Relaxed structures from a DFT study of H on O's site in ZnO (P63mc)

They can include metastable forms and reference structures, such as a clean host or a free molecule. Learned potentials proposed many of the starting structures, and made any amorphous part.

A periodic cell (HO35Zn36, charge +1), relaxed in r2SCAN:
72
Lattice="9.7064 0 0 4.8532 8.406 0 0 0 10.4233" pbc="T T T"
O 3.214 1.869 1.968
O 6.495 1.867 1.968
H 9.684 1.851 1.986
O 8.091 4.648 1.97
O 11.317 4.647 1.968
O 4.851 4.667 1.963
O 6.457 7.484 1.969
O 9.706 7.468 1.97
O 12.955 7.491 1.97
Zn 1.667 0.9 2.624
Zn 4.855 0.931 2.598
Zn 8.068 0.919 2.607
Zn 3.243 3.739 2.618
Zn 6.455 3.736 2.618
Zn 9.703 3.796 2.628
Zn 4.85 6.523 2.616
Zn 8.086 6.533 2.603
Zn 11.326 6.537 2.6
O 8.119 0.952 4.55
O 4.863 0.945 4.568
O 1.608 0.952 4.559
O 3.243 3.741 4.582
O 6.485 3.741 4.583
O 9.716 3.724 4.563
O 4.865 6.548 4.581
O 8.096 6.544 4.572
O 11.338 6.544 4.57
Zn 3.249 1.876 5.214
Zn 6.485 1.873 5.21
Zn 4.866 4.679 5.209
Zn 8.099 4.681 5.218
Zn 11.338 4.682 5.218
Zn 6.483 7.479 5.215
Zn 9.719 7.481 5.203
Zn 12.954 7.482 5.209
Zn 9.716 1.877 5.255
O 3.22 1.858 7.187
O 6.471 1.857 7.184
O 9.699 1.864 7.22
O 4.846 4.665 7.181
O 8.091 4.663 7.192
O 11.307 4.662 7.191
O 6.466 7.476 7.187
O 9.7 7.467 7.177
O 12.934 7.476 7.183
Zn 1.613 0.924 7.838
Zn 4.844 0.926 7.806
Zn 8.074 0.923 7.835
Zn 3.227 3.73 7.806
Zn 6.46 3.729 7.804
Zn 9.697 3.735 7.842
Zn 4.844 6.532 7.804
Zn 8.083 6.534 7.809
Zn 11.314 6.535 7.807
O 1.617 0.949 9.835
O 4.864 0.942 9.786
O 8.11 0.948 9.83
O 3.247 3.744 9.784
O 6.482 3.745 9.782
O 9.718 3.729 9.841
O 4.866 6.546 9.781
O 8.102 6.548 9.79
O 11.336 6.547 9.788
Zn 3.26 1.886 10.405
Zn 6.469 1.888 10.406
Zn 9.715 1.874 10.384
Zn 4.866 4.681 10.404
Zn 8.085 4.688 10.41
Zn 11.352 4.688 10.407
Zn 6.483 7.464 10.409
Zn 9.721 7.482 10.413
Zn 12.957 7.464 10.409

A periodic cell (HO35Zn36, charge -1), relaxed in r2SCAN:
72
Lattice="9.7064 0 0 4.8532 8.406 0 0 0 10.4233" pbc="T T T"
Zn 8.094 4.631 0.002
Zn 6.439 7.493 0.002
Zn 9.608 1.799 0.27
O 3.321 1.822 1.866
O 11.33 4.769 1.86
O 9.685 7.46 1.948
O 6.503 1.853 1.956
O 8.147 4.627 1.988
O 4.825 4.65 1.973
O 6.468 7.541 1.991
O 12.945 7.499 1.955
Zn 8.323 1.06 2.374
Zn 4.888 0.917 2.566
Zn 1.558 1.061 2.585
Zn 9.789 3.634 2.592
Zn 3.142 3.685 2.561
Zn 6.474 3.728 2.57
Zn 4.849 6.541 2.566
Zn 8.071 6.524 2.588
Zn 11.327 6.574 2.568
H 11.055 2.666 3.101
O 8.126 0.957 4.415
O 4.836 6.518 4.55
O 1.608 0.842 4.619
O 4.846 0.926 4.554
O 3.221 3.73 4.569
O 6.444 3.734 4.553
O 9.623 3.777 4.626
O 8.067 6.526 4.569
O 11.311 6.539 4.555
Zn 6.504 1.847 5.115
Zn 12.938 7.514 5.112
Zn 3.202 1.848 5.171
Zn 9.727 1.881 5.151
Zn 4.828 4.658 5.185
Zn 8.034 4.679 5.24
Zn 11.289 4.657 5.174
Zn 6.448 7.42 5.235
Zn 9.685 7.462 5.182
O 9.673 1.848 7.128
O 6.449 1.856 7.108
O 12.919 7.46 7.104
O 3.194 1.842 7.165
O 11.278 4.646 7.168
O 4.834 4.66 7.17
O 8.057 4.651 7.223
O 6.439 7.453 7.217
O 9.666 7.45 7.162
Zn 1.559 0.93 7.828
Zn 4.832 0.922 7.756
Zn 8.062 0.918 7.769
Zn 3.204 3.719 7.756
Zn 6.436 3.703 7.811
Zn 9.674 3.683 7.833
Zn 4.806 6.526 7.808
Zn 8.058 6.52 7.831
Zn 11.303 6.527 7.753
O 4.84 0.914 9.732
O 8.05 0.912 9.717
O 3.228 3.731 9.731
O 11.3 6.539 9.728
O 1.536 0.959 9.805
O 9.688 3.642 9.813
O 6.452 3.72 9.791
O 4.83 6.529 9.787
O 8.056 6.519 9.812
Zn 3.213 1.853 10.345
Zn 11.3 4.661 10.341
Zn 6.459 1.839 10.404
Zn 4.828 4.657 10.416
Zn 9.691 7.463 10.4
Zn 12.911 7.475 10.404

A periodic cell (HO35Zn36, charge +1), relaxed in r2SCAN:
72
Lattice="9.7064 0 0 4.8532 8.406 0 0 0 10.4233" pbc="T T T"
O 3.183 1.879 1.973
O 6.486 1.88 1.971
O 4.834 4.683 1.958
O 8.084 4.658 1.969
O 11.29 4.659 1.971
O 6.435 7.514 1.974
O 9.688 7.484 1.961
O 12.94 7.52 1.976
H 9.681 1.875 2.139
Zn 1.603 0.943 2.623
Zn 4.835 0.946 2.582
Zn 8.072 0.954 2.623
Zn 3.226 3.755 2.609
Zn 6.441 3.754 2.607
Zn 9.687 3.761 2.617
Zn 4.832 6.537 2.611
Zn 8.069 6.552 2.591
Zn 11.307 6.553 2.588
O 4.828 0.948 4.555
O 1.573 0.962 4.572
O 8.084 0.962 4.575
O 9.683 3.731 4.566
O 3.212 3.751 4.574
O 6.447 3.751 4.573
O 4.829 6.554 4.577
O 8.064 6.555 4.562
O 11.301 6.553 4.559
Zn 3.22 1.885 5.197
Zn 6.438 1.884 5.196
Zn 4.831 4.686 5.208
Zn 8.06 4.691 5.195
Zn 11.306 4.691 5.198
Zn 6.448 7.483 5.2
Zn 9.684 7.488 5.198
Zn 12.915 7.484 5.199
Zn 9.683 1.888 5.268
O 3.218 1.879 7.172
O 6.441 1.88 7.172
O 9.683 1.885 7.247
O 4.829 4.681 7.181
O 8.058 4.686 7.171
O 11.305 4.686 7.173
O 6.447 7.481 7.175
O 9.683 7.48 7.176
O 12.918 7.482 7.175
Zn 1.626 0.929 7.787
Zn 4.829 0.938 7.807
Zn 8.031 0.93 7.789
Zn 3.213 3.745 7.801
Zn 6.441 3.745 7.802
Zn 9.68 3.792 7.787
Zn 4.827 6.545 7.804
Zn 8.064 6.55 7.807
Zn 11.299 6.55 7.808
O 1.609 0.948 9.799
O 4.834 0.95 9.787
O 8.06 0.949 9.798
O 3.215 3.752 9.781
O 6.452 3.751 9.783
O 9.689 3.775 9.798
O 4.837 6.561 9.784
O 8.069 6.555 9.787
O 11.309 6.559 9.79
Zn 9.687 1.894 10.108
Zn 3.234 1.896 10.413
Zn 6.436 1.894 10.411
Zn 4.833 4.69 10.402
Zn 8.052 4.697 10.411
Zn 11.327 4.7 10.413
Zn 6.455 7.476 10.417
Zn 9.686 7.489 10.408
Zn 12.928 7.477 10.417

A periodic cell (HO35Zn36, charge +1), relaxed in r2SCAN:
72
Lattice="9.7064 0 0 4.8532 8.406 0 0 0 10.4233" pbc="T T T"
O 3.206 1.873 1.966
O 6.501 1.873 1.967
O 8.095 4.649 1.965
O 11.306 4.648 1.965
O 4.852 4.674 1.957
O 6.452 7.494 1.968
O 9.705 7.476 1.957
O 12.953 7.51 1.972
H 9.68 1.884 2.088
Zn 1.651 0.916 2.62
Zn 4.856 0.938 2.581
Zn 8.086 0.945 2.613
Zn 3.243 3.746 2.604
Zn 6.456 3.745 2.607
Zn 9.7 3.765 2.618
Zn 4.845 6.527 2.607
Zn 8.089 6.538 2.587
Zn 11.322 6.54 2.582
O 4.859 0.941 4.554
O 1.599 0.953 4.563
O 8.117 0.954 4.564
O 3.237 3.741 4.57
O 6.474 3.741 4.572
O 9.709 3.718 4.562
O 4.854 6.546 4.572
O 8.09 6.544 4.559
O 11.33 6.544 4.554
Zn 3.249 1.876 5.196
Zn 6.476 1.875 5.198
Zn 4.857 4.678 5.202
Zn 8.091 4.68 5.199
Zn 11.332 4.681 5.196
Zn 6.475 7.473 5.201
Zn 9.713 7.479 5.194
Zn 12.944 7.478 5.2
Zn 9.713 1.878 5.27
O 3.231 1.868 7.17
O 6.469 1.867 7.173
O 9.704 1.871 7.243
O 4.848 4.673 7.174
O 8.086 4.673 7.174
O 11.319 4.673 7.171
O 6.468 7.476 7.175
O 9.701 7.473 7.17
O 12.935 7.476 7.175
Zn 1.639 0.922 7.805
Zn 4.849 0.932 7.795
Zn 8.06 0.921 7.808
Zn 3.232 3.738 7.792
Zn 6.462 3.737 7.794
Zn 9.702 3.767 7.804
Zn 4.846 6.537 7.796
Zn 8.084 6.54 7.8
Zn 11.315 6.539 7.799
O 1.623 0.942 9.813
O 4.856 0.938 9.777
O 8.089 0.944 9.814
O 3.24 3.741 9.774
O 6.472 3.741 9.775
O 9.707 3.752 9.812
O 4.853 6.55 9.778
O 8.089 6.547 9.783
O 11.328 6.546 9.781
Zn 9.711 1.882 10.21
Zn 3.26 1.886 10.405
Zn 6.454 1.886 10.408
Zn 4.859 4.68 10.4
Zn 8.069 4.687 10.407
Zn 11.35 4.686 10.404
Zn 6.472 7.462 10.41
Zn 9.711 7.479 10.405
Zn 12.943 7.464 10.412

A periodic cell (HO69Zn70, charge +1), relaxed in r2SCAN:
140
Lattice="9.7064 5.604 -5.2116 3.2355 11.208 5.2116 11.3242 -2.802 5.2116" pbc="T T T"
O 8.114 4.694 -3.237
O 11.302 4.691 -3.231
H 9.696 7.464 -3.22
Zn 6.48 3.737 -2.611
Zn 9.705 3.713 -2.59
Zn 8.059 6.519 -2.597
Zn 11.365 6.511 -2.591
O 8.111 6.55 -0.654
O 11.307 6.553 -0.651
O 9.712 9.319 -0.65
O 1.61 0.938 -0.585
O 6.484 3.746 -0.636
O 9.711 3.739 -0.618
O 12.937 3.744 -0.622
O 16.174 3.741 -0.63
O 14.547 6.548 -0.636
O 12.946 9.344 -0.623
O 11.327 12.127 -0.637
Zn 3.254 1.88 -0.013
Zn 6.479 1.877 -0.004
Zn 9.708 1.867 0.018
Zn 12.947 1.874 0.015
Zn 4.867 4.677 -0.006
Zn 8.096 4.673 0.008
Zn 11.326 4.674 0.014
Zn 14.558 4.682 -0.004
Zn 17.777 4.683 -0.011
Zn 6.476 7.476 0.008
Zn 9.706 7.473 0.039
Zn 12.943 7.482 0.01
Zn 16.161 7.485 0.005
Zn 8.092 10.274 0.014
Zn 11.334 10.272 0.012
Zn 14.565 10.278 0.024
Zn 12.945 13.055 0.005
O 4.837 -0.924 1.979
O 3.197 1.879 1.973
O 6.459 1.876 1.975
O 9.705 1.868 2
O 12.94 1.87 1.997
O 16.192 1.875 1.975
O 1.608 4.632 1.972
O 4.853 4.67 1.972
O 8.09 4.677 1.977
O 11.325 4.677 1.984
O 14.57 4.676 1.977
O 17.83 4.678 1.976
O 19.419 7.441 1.98
O 6.477 7.47 1.977
O 9.707 7.473 1.994
O 12.938 7.473 1.98
O 16.174 7.478 1.984
O 8.094 10.272 1.983
O 11.322 10.271 1.982
O 14.559 10.274 1.998
O 17.796 10.268 1.989
O 9.716 13.082 1.976
O 12.944 13.07 1.984
O 16.172 13.08 1.989
Zn 4.846 0.943 2.598
Zn 8.075 0.939 2.605
Zn 11.323 0.94 2.62
Zn 14.571 0.94 2.6
Zn 3.254 3.747 2.62
Zn 6.472 3.743 2.608
Zn 9.703 3.741 2.611
Zn 12.949 3.745 2.606
Zn 16.182 3.741 2.601
Zn 4.86 6.535 2.607
Zn 8.086 6.537 2.622
Zn 11.329 6.54 2.623
Zn 14.556 6.542 2.615
Zn 17.774 6.547 2.622
Zn 21.029 6.589 2.622
Zn 6.473 9.335 2.61
Zn 9.71 9.343 2.623
Zn 12.94 9.339 2.622
Zn 16.176 9.345 2.631
Zn 19.409 9.336 2.612
Zn 8.099 12.144 2.606
Zn 11.325 12.137 2.616
Zn 14.563 12.139 2.631
Zn 17.793 12.141 2.618
Zn 16.173 14.942 2.612
O 9.719 -1.861 4.629
O 8.076 0.942 4.588
O 11.324 0.925 4.629
O 14.571 0.94 4.582
O 6.468 3.743 4.585
O 9.703 3.737 4.59
O 12.947 3.739 4.587
O 16.192 3.741 4.576
O 4.857 6.533 4.584
O 8.088 6.539 4.593
O 11.327 6.539 4.596
O 14.563 6.541 4.592
O 17.8 6.54 4.593
O 3.236 9.325 4.587
O 6.47 9.338 4.59
O 9.708 9.343 4.596
O 12.945 9.342 4.599
O 16.18 9.342 4.608
O 19.418 9.332 4.588
O 8.094 12.146 4.586
O 11.329 12.143 4.593
O 14.563 12.143 4.608
O 17.796 12.143 4.597
O 21.032 12.137 4.582
Zn 11.329 -0.932 5.161
Zn 9.687 1.878 5.207
Zn 12.962 1.879 5.198
Zn 8.082 4.674 5.221
Zn 11.324 4.669 5.211
Zn 14.571 4.672 5.208
Zn 6.47 7.466 5.221
Zn 9.705 7.472 5.216
Zn 12.944 7.474 5.222
Zn 16.178 7.473 5.229
Zn 4.851 10.253 5.206
Zn 8.087 10.274 5.21
Zn 11.327 10.275 5.222
Zn 14.56 10.274 5.237
Zn 17.803 10.275 5.225
Zn 21.04 10.267 5.208
Zn 19.417 13.079 5.205
Zn 22.65 13.054 5.2
O 11.324 4.651 7.191
O 14.56 4.655 7.187
O 9.703 7.47 7.197
O 12.941 7.471 7.206
O 16.176 7.471 7.21
O 11.323 10.275 7.206
O 14.556 10.274 7.228
O 17.795 10.272 7.208
Zn 12.946 3.725 7.81
Zn 11.32 6.525 7.809
Zn 14.557 6.523 7.816
Zn 9.694 9.342 7.808
Zn 12.931 9.334 7.832
Zn 16.181 9.336 7.829

A periodic cell (HO69Zn70, charge +1), relaxed in r2SCAN:
140
Lattice="9.7064 5.604 -5.2116 3.2355 11.208 5.2116 11.3242 -2.802 5.2116" pbc="T T T"
O 8.123 4.713 -3.23
O 11.299 4.713 -3.229
H 9.703 7.473 -3.062
Zn 9.712 3.722 -2.588
Zn 6.492 3.752 -2.609
Zn 8.102 6.547 -2.59
Zn 11.322 6.543 -2.584
O 1.628 0.928 -0.619
O 6.483 3.746 -0.633
O 9.711 3.742 -0.617
O 12.936 3.748 -0.626
O 16.173 3.743 -0.629
O 8.108 6.55 -0.639
O 14.549 6.55 -0.634
O 11.307 6.554 -0.635
O 9.712 9.322 -0.635
O 12.947 9.344 -0.623
O 11.328 12.13 -0.634
Zn 3.253 1.879 -0.008
Zn 6.477 1.878 -0.003
Zn 9.703 1.871 0.011
Zn 12.95 1.878 0.003
Zn 4.865 4.676 -0.007
Zn 8.093 4.673 0.011
Zn 11.326 4.676 0.014
Zn 14.556 4.683 -0.005
Zn 17.771 4.685 0.001
Zn 6.474 7.475 0.01
Zn 12.943 7.483 0.011
Zn 16.163 7.484 0.004
Zn 8.094 10.275 0.014
Zn 11.334 10.273 0.012
Zn 14.564 10.279 0.027
Zn 12.944 13.06 0.003
Zn 9.703 7.475 0.05
O 4.836 -0.922 1.977
O 3.186 1.874 1.976
O 6.453 1.876 1.977
O 9.693 1.875 1.991
O 12.954 1.878 1.984
O 16.198 1.88 1.975
O 1.599 4.626 1.975
O 4.849 4.669 1.971
O 8.085 4.676 1.982
O 11.326 4.673 1.986
O 14.579 4.675 1.976
O 17.847 4.678 1.982
O 19.436 7.431 1.981
O 6.473 7.468 1.981
O 9.705 7.473 2.005
O 12.941 7.475 1.983
O 16.182 7.478 1.985
O 8.092 10.277 1.985
O 11.325 10.274 1.984
O 14.56 10.276 2.002
O 17.801 10.265 1.992
O 9.72 13.093 1.977
O 12.948 13.079 1.984
O 16.171 13.089 1.992
Zn 4.836 0.944 2.599
Zn 8.069 0.94 2.608
Zn 14.579 0.945 2.599
Zn 11.327 0.971 2.575
Zn 3.25 3.745 2.619
Zn 6.468 3.741 2.612
Zn 9.701 3.746 2.614
Zn 12.955 3.749 2.606
Zn 16.198 3.747 2.603
Zn 4.855 6.533 2.611
Zn 8.083 6.537 2.625
Zn 11.33 6.539 2.62
Zn 14.561 6.543 2.609
Zn 17.786 6.55 2.622
Zn 21.033 6.538 2.627
Zn 6.476 9.333 2.613
Zn 9.709 9.348 2.62
Zn 12.941 9.34 2.625
Zn 16.178 9.345 2.631
Zn 19.416 9.324 2.608
Zn 8.106 12.149 2.606
Zn 11.328 12.143 2.609
Zn 14.564 12.142 2.632
Zn 17.792 12.142 2.61
Zn 16.165 14.958 2.608
O 9.691 -1.876 4.6
O 8.08 0.942 4.589
O 11.323 0.949 4.594
O 14.566 0.938 4.579
O 6.467 3.743 4.589
O 9.702 3.74 4.592
O 12.948 3.739 4.586
O 16.191 3.741 4.578
O 4.857 6.534 4.588
O 8.086 6.54 4.598
O 11.327 6.539 4.594
O 14.565 6.539 4.586
O 17.803 6.54 4.593
O 3.237 9.33 4.588
O 6.47 9.339 4.591
O 9.708 9.344 4.594
O 12.948 9.344 4.605
O 16.177 9.343 4.612
O 19.42 9.332 4.585
O 8.093 12.148 4.586
O 11.326 12.147 4.587
O 14.561 12.142 4.613
O 17.799 12.145 4.59
O 21.034 12.138 4.583
Zn 11.321 -0.934 4.9
Zn 9.687 1.882 5.212
Zn 12.961 1.881 5.203
Zn 8.081 4.675 5.224
Zn 11.324 4.67 5.21
Zn 14.571 4.672 5.209
Zn 6.468 7.469 5.224
Zn 9.706 7.473 5.214
Zn 12.947 7.47 5.214
Zn 16.179 7.469 5.222
Zn 4.854 10.253 5.212
Zn 8.088 10.276 5.21
Zn 11.325 10.28 5.214
Zn 14.561 10.275 5.242
Zn 17.807 10.278 5.214
Zn 21.039 10.268 5.208
Zn 22.65 13.049 5.213
Zn 19.418 13.081 5.206
O 11.325 4.65 7.19
O 14.556 4.652 7.188
O 9.704 7.471 7.195
O 12.941 7.46 7.196
O 16.176 7.46 7.201
O 11.312 10.281 7.197
O 14.557 10.275 7.248
O 17.808 10.281 7.195
Zn 12.942 3.717 7.811
Zn 11.317 6.521 7.81
Zn 14.556 6.52 7.818
Zn 9.688 9.342 7.81
Zn 12.907 9.321 7.795
Zn 16.208 9.326 7.787

A periodic cell (HO69Zn70, charge +1), relaxed in r2SCAN:
140
Lattice="9.7064 5.604 -5.2116 3.2355 11.208 5.2116 11.3242 -2.802 5.2116" pbc="T T T"
O 8.12 4.71 -3.227
O 11.3 4.702 -3.228
H 9.697 7.475 -3.123
Zn 6.488 3.749 -2.608
Zn 9.707 3.718 -2.587
Zn 8.096 6.544 -2.591
Zn 11.346 6.526 -2.585
O 1.618 0.931 -0.605
O 6.483 3.745 -0.633
O 9.711 3.74 -0.616
O 12.936 3.746 -0.624
O 16.172 3.741 -0.628
O 14.547 6.548 -0.634
O 8.11 6.55 -0.643
O 11.307 6.553 -0.64
O 9.711 9.318 -0.64
O 12.946 9.342 -0.622
O 11.326 12.126 -0.634
Zn 3.253 1.879 -0.011
Zn 6.477 1.877 -0.002
Zn 9.704 1.868 0.015
Zn 12.949 1.876 0.007
Zn 4.866 4.676 -0.005
Zn 8.094 4.673 0.011
Zn 11.326 4.675 0.016
Zn 14.555 4.682 -0.002
Zn 17.768 4.685 0.004
Zn 6.476 7.474 0.01
Zn 12.943 7.482 0.015
Zn 16.16 7.485 0.008
Zn 8.094 10.273 0.015
Zn 11.332 10.27 0.014
Zn 14.563 10.278 0.026
Zn 12.943 13.055 0.006
Zn 9.705 7.473 0.052
O 4.836 -0.924 1.98
O 3.192 1.876 1.974
O 6.456 1.874 1.978
O 9.698 1.87 1.995
O 12.948 1.873 1.989
O 16.194 1.877 1.976
O 1.6 4.626 1.975
O 4.851 4.669 1.973
O 8.087 4.675 1.982
O 11.326 4.673 1.987
O 14.576 4.673 1.978
O 17.842 4.677 1.985
O 19.43 7.434 1.983
O 6.475 7.469 1.981
O 9.707 7.472 2.006
O 12.939 7.472 1.985
O 16.177 7.477 1.987
O 8.092 10.275 1.986
O 11.322 10.272 1.985
O 14.558 10.274 2
O 17.799 10.264 1.993
O 9.717 13.09 1.979
O 12.944 13.075 1.986
O 16.171 13.084 1.992
Zn 4.841 0.943 2.599
Zn 8.071 0.938 2.61
Zn 14.575 0.942 2.599
Zn 11.325 0.956 2.592
Zn 3.25 3.746 2.619
Zn 6.469 3.741 2.611
Zn 9.701 3.741 2.613
Zn 12.953 3.745 2.607
Zn 16.194 3.743 2.604
Zn 4.857 6.534 2.611
Zn 8.084 6.535 2.625
Zn 11.329 6.536 2.626
Zn 14.558 6.54 2.614
Zn 17.78 6.549 2.624
Zn 21.03 6.548 2.625
Zn 6.473 9.334 2.612
Zn 9.708 9.345 2.625
Zn 12.94 9.339 2.625
Zn 16.176 9.345 2.632
Zn 19.414 9.328 2.612
Zn 8.102 12.147 2.607
Zn 11.324 12.139 2.614
Zn 14.562 12.14 2.632
Zn 17.792 12.14 2.614
Zn 16.169 14.949 2.611
O 9.693 -1.875 4.613
O 8.077 0.941 4.593
O 11.321 0.939 4.607
O 14.568 0.938 4.581
O 6.467 3.742 4.588
O 9.702 3.739 4.592
O 12.948 3.737 4.588
O 16.191 3.741 4.579
O 4.856 6.533 4.587
O 8.086 6.538 4.598
O 11.326 6.537 4.599
O 14.563 6.538 4.591
O 17.801 6.539 4.595
O 3.235 9.327 4.592
O 6.469 9.337 4.592
O 9.707 9.342 4.598
O 12.945 9.341 4.604
O 16.179 9.341 4.611
O 19.419 9.33 4.588
O 8.093 12.146 4.587
O 11.326 12.144 4.591
O 14.561 12.143 4.611
O 17.797 12.143 4.594
O 21.032 12.135 4.584
Zn 11.316 -0.936 4.997
Zn 9.685 1.882 5.213
Zn 12.961 1.878 5.202
Zn 8.082 4.673 5.224
Zn 11.324 4.667 5.212
Zn 14.571 4.671 5.21
Zn 6.468 7.467 5.224
Zn 9.705 7.471 5.217
Zn 12.945 7.47 5.219
Zn 16.177 7.469 5.226
Zn 4.852 10.25 5.212
Zn 8.086 10.275 5.211
Zn 11.324 10.277 5.219
Zn 14.56 10.274 5.239
Zn 17.806 10.276 5.219
Zn 21.039 10.265 5.21
Zn 22.647 13.046 5.214
Zn 19.417 13.079 5.206
O 11.325 4.65 7.192
O 14.556 4.652 7.19
O 9.703 7.47 7.198
O 12.94 7.463 7.202
O 16.174 7.464 7.206
O 11.315 10.277 7.202
O 14.554 10.272 7.237
O 17.802 10.276 7.2
Zn 12.942 3.718 7.811
Zn 11.318 6.522 7.811
Zn 14.553 6.52 7.821
Zn 9.69 9.341 7.811
Zn 12.914 9.324 7.812
Zn 16.195 9.33 7.803

A periodic cell (HO35Zn36, charge +1), relaxed in HSE06:
72
Lattice="9.7064 0 0 4.8532 8.406 0 0 0 10.4233" pbc="T T T"
O 3.221 1.872 1.972
O 6.497 1.874 1.971
H 9.697 1.86 1.984
O 4.856 4.671 1.967
O 8.095 4.655 1.97
O 11.323 4.655 1.972
O 6.462 7.485 1.971
O 9.71 7.474 1.971
O 12.961 7.49 1.972
Zn 1.698 0.889 2.631
Zn 4.861 0.934 2.599
Zn 8.042 0.907 2.619
Zn 3.25 3.743 2.616
Zn 6.462 3.743 2.615
Zn 9.708 3.832 2.632
Zn 4.857 6.524 2.615
Zn 8.094 6.54 2.602
Zn 11.329 6.544 2.6
O 1.605 0.946 4.562
O 4.857 0.94 4.571
O 8.111 0.947 4.558
O 3.236 3.738 4.583
O 6.478 3.738 4.583
O 9.711 3.721 4.562
O 4.858 6.543 4.583
O 8.091 6.54 4.573
O 11.331 6.538 4.571
Zn 3.245 1.874 5.216
Zn 6.474 1.873 5.211
Zn 4.859 4.673 5.211
Zn 8.09 4.676 5.217
Zn 11.334 4.677 5.218
Zn 6.477 7.471 5.216
Zn 9.713 7.476 5.203
Zn 12.947 7.474 5.211
Zn 9.711 1.872 5.252
O 3.23 1.864 7.189
O 6.476 1.863 7.186
O 9.707 1.868 7.216
O 4.853 4.67 7.184
O 8.096 4.668 7.19
O 11.317 4.668 7.191
O 6.473 7.479 7.189
O 9.707 7.472 7.178
O 12.942 7.479 7.186
Zn 1.623 0.929 7.828
Zn 4.853 0.93 7.807
Zn 8.08 0.929 7.826
Zn 3.237 3.736 7.806
Zn 6.468 3.735 7.805
Zn 9.705 3.743 7.829
Zn 4.852 6.535 7.806
Zn 8.092 6.539 7.808
Zn 11.321 6.54 7.807
O 1.611 0.943 9.832
O 4.858 0.938 9.792
O 8.101 0.942 9.828
O 3.24 3.74 9.789
O 6.476 3.739 9.787
O 9.71 3.727 9.833
O 4.858 6.542 9.788
O 8.095 6.542 9.792
O 11.329 6.541 9.792
Zn 9.708 1.87 10.341
Zn 3.254 1.881 10.405
Zn 6.462 1.882 10.406
Zn 4.86 4.674 10.406
Zn 8.079 4.682 10.407
Zn 11.344 4.681 10.405
Zn 6.477 7.459 10.407
Zn 9.713 7.477 10.412
Zn 12.949 7.459 10.407

A periodic cell (HO35Zn36, net moment 1 μB), relaxed in HSE06:
72
Lattice="9.7064 0 0 4.8532 8.406 0 0 0 10.4233" pbc="T T T"
O 3.22 1.876 1.972
O 6.499 1.876 1.97
H 9.698 1.86 1.981
O 4.855 4.669 1.965
O 8.097 4.653 1.966
O 11.319 4.652 1.972
O 6.46 7.486 1.969
O 9.712 7.476 1.97
O 12.962 7.495 1.973
Zn 1.694 0.89 2.624
Zn 4.861 0.936 2.598
Zn 8.047 0.913 2.619
Zn 3.249 3.747 2.617
Zn 6.464 3.747 2.616
Zn 9.704 3.823 2.634
Zn 4.858 6.523 2.613
Zn 8.093 6.539 2.598
Zn 11.329 6.543 2.599
O 1.602 0.948 4.555
O 4.856 0.94 4.57
O 8.113 0.947 4.557
O 3.234 3.738 4.584
O 6.478 3.737 4.583
O 9.712 3.718 4.564
O 4.856 6.544 4.581
O 8.09 6.54 4.57
O 11.332 6.538 4.57
Zn 3.243 1.873 5.215
Zn 6.475 1.872 5.212
Zn 4.859 4.673 5.21
Zn 8.092 4.676 5.217
Zn 11.331 4.677 5.221
Zn 6.476 7.471 5.212
Zn 9.712 7.475 5.201
Zn 12.946 7.474 5.212
Zn 9.711 1.873 5.257
O 3.231 1.865 7.188
O 6.478 1.863 7.187
O 9.709 1.867 7.221
O 4.853 4.671 7.184
O 8.098 4.668 7.192
O 11.318 4.668 7.195
O 6.473 7.481 7.185
O 9.709 7.474 7.177
O 12.942 7.481 7.187
Zn 1.626 0.928 7.831
Zn 4.853 0.931 7.806
Zn 8.082 0.93 7.83
Zn 3.238 3.736 7.808
Zn 6.469 3.736 7.803
Zn 9.706 3.742 7.832
Zn 4.853 6.537 7.804
Zn 8.092 6.541 7.805
Zn 11.322 6.541 7.808
O 1.613 0.942 9.835
O 4.858 0.937 9.792
O 8.099 0.942 9.833
O 3.239 3.739 9.79
O 6.475 3.738 9.786
O 9.708 3.718 9.838
O 4.857 6.542 9.787
O 8.095 6.542 9.788
O 11.328 6.541 9.793
Zn 3.255 1.88 10.406
Zn 6.46 1.883 10.406
Zn 9.71 1.862 10.351
Zn 4.86 4.675 10.405
Zn 8.078 4.684 10.405
Zn 11.341 4.68 10.406
Zn 6.477 7.457 10.407
Zn 9.711 7.476 10.412
Zn 12.949 7.458 10.408

A periodic cell (HO35Zn36, charge -1), relaxed in HSE06:
72
Lattice="9.7064 0 0 4.8532 8.406 0 0 0 10.4233" pbc="T T T"
Zn 8.092 4.628 0.007
Zn 4.825 4.653 0.001
Zn 6.438 7.491 0.008
Zn 9.612 1.799 0.221
O 3.302 1.826 1.876
O 6.489 1.853 1.947
O 11.329 4.76 1.872
O 9.687 7.462 1.948
O 12.939 7.487 1.947
O 8.14 4.631 1.994
O 4.831 4.652 1.98
O 6.466 7.528 1.993
Zn 8.291 1.041 2.381
Zn 4.877 0.922 2.567
Zn 1.561 1.054 2.587
Zn 3.146 3.686 2.576
Zn 6.474 3.72 2.573
Zn 9.79 3.66 2.604
Zn 4.844 6.544 2.571
Zn 8.072 6.527 2.587
Zn 11.326 6.57 2.571
H 11.078 2.68 3.122
O 8.12 0.953 4.432
O 1.61 0.847 4.622
O 4.844 0.925 4.555
O 3.227 3.734 4.584
O 6.445 3.732 4.557
O 9.626 3.782 4.638
O 4.837 6.518 4.555
O 8.066 6.526 4.569
O 11.311 6.537 4.559
Zn 6.499 1.847 5.114
Zn 9.725 1.882 5.143
Zn 12.939 7.508 5.114
Zn 3.203 1.85 5.167
Zn 4.832 4.659 5.183
Zn 8.031 4.678 5.233
Zn 11.294 4.655 5.176
Zn 6.447 7.425 5.224
Zn 9.684 7.462 5.174
O 6.451 1.858 7.109
O 9.681 1.852 7.127
O 12.924 7.46 7.108
O 3.202 1.846 7.162
O 4.832 4.657 7.169
O 8.054 4.658 7.218
O 11.288 4.651 7.171
O 6.444 7.446 7.208
O 9.669 7.452 7.156
Zn 1.567 0.926 7.81
Zn 4.839 0.923 7.755
Zn 8.069 0.922 7.759
Zn 3.208 3.719 7.77
Zn 6.436 3.706 7.807
Zn 9.675 3.692 7.818
Zn 4.812 6.523 7.804
Zn 8.063 6.524 7.838
Zn 11.307 6.533 7.754
O 4.837 0.915 9.731
O 8.04 0.905 9.707
O 3.224 3.728 9.744
O 11.299 6.534 9.729
O 1.548 0.946 9.787
O 6.449 3.725 9.787
O 9.685 3.657 9.798
O 4.833 6.523 9.783
O 8.057 6.517 9.818
Zn 3.208 1.849 10.352
Zn 6.456 1.845 10.395
Zn 11.295 4.657 10.35
Zn 9.691 7.463 10.395
Zn 12.915 7.468 10.395
